Relaxed structures: PbZrO3

In PbZrO3, every Zr atom was replaced by Ti or Sn. Each began in the structure of PbZrO3, and the atoms and the lattice relaxed within its symmetry.

PbTiO3 (Pm-3m), unstable to distortion according to a learned potential, relaxed in PBE (VASP):
{"group": "Pm-3m", "cell": {"a": 3.961}, "sites": [["O", "3c", 0, 0.5, 0.5], ["Pb", "1a", 0, 0, 0], ["Ti", "1b", 0.5, 0.5, 0.5]]}

PbTiO3 (Pm-3m), held on the lattice of PbZrO3, relaxed in r2SCAN (our DFT code):
{"group": "Pm-3m", "cell": {"a": 4.16}, "sites": [["O", "3c", 0, 0.5, 0.5], ["Pb", "1a", 0, 0, 0], ["Ti", "1b", 0.5, 0.5, 0.5]]}

PbTiO3 (Pm-3m), held on the lattice of PbZrO3, relaxed in LDA (our DFT code):
{"group": "Pm-3m", "cell": {"a": 4.109}, "sites": [["O", "3c", 0, 0.5, 0.5], ["Pb", "1a", 0, 0, 0], ["Ti", "1b", 0.5, 0.5, 0.5]]}

PbTiO3 (Pm-3m), held on the lattice of PbZrO3, relaxed in PBE (VASP):
{"group": "Pm-3m", "cell": {"a": 4.18}, "sites": [["O", "3c", 0, 0.5, 0.5], ["Pb", "1a", 0, 0, 0], ["Ti", "1b", 0.5, 0.5, 0.5]]}
